Computed properties of Mn6ZnGe (P4/mmm)

This crystal was derived from Mn6SnGe (P4/mmm; itself made from Mn3Ge by substitution) by replacing Sn by Zn.

How was it computed?
VASP relaxed the cell in PBE, with PBE PAW potentials (Mn_pv, Zn, Ge_d), a 500 eV cutoff, Gaussian smearing of 0.1 eV.

Computing times, on virtual CPUs of a shared server
Method | k-points | One run
PBE (VASP) | 8×8×11 | 3.4 min on 6 CPUs
One run is the wall time to compute the 8-atom cell from scratch, at fixed geometry with those k-points, plus any analysis of its bands, orbitals and charges, which differs between methods.

The density of states is a broadened average over interpolated bands, and can be 20% or more from the value at the Fermi level itself. The formation energy's elemental references include antiferromagnetic fcc Mn. Bulk Mn6ZnGe was computed with parallel spins. At its relaxed geometry under PBE, one antiparallel start ends about 30 meV per magnetic atom lower, so the moment, gap and stability given are not the ground state's.

Where are the atoms?
The crystal is tetragonal (P4/mmm). Its primitive cell in POSCAR format:
Mn6ZnGe
1.0
4.9911 0 0
0 0 -4.9911
0 3.8784 0
Mn Ge Zn
6 1 1
Direct
0.7491 0.2509 0.5
0 0.5 0
0.2509 0.2509 0.5
0.2509 0.7491 0.5
0.5 0 0
0.7491 0.7491 0.5
0.5 0.5 0
0 0 0

What is known of its stability?
In PBE it is unstable against its elements.

What does the calculation predict?
Property | PBE
Formation energy (eV/atom) | 0.084
Spin moment per atom (μB) | 1.29
Volume per atom (Å³) | 12.08
Density of states at E_F (states/eV per atom) | 1.20

It has no band gap in PBE, and the states at the Fermi level are mainly Mn d. The machine-learned potential PET-OMat-S has no result, as it relaxes the crystal to another structure.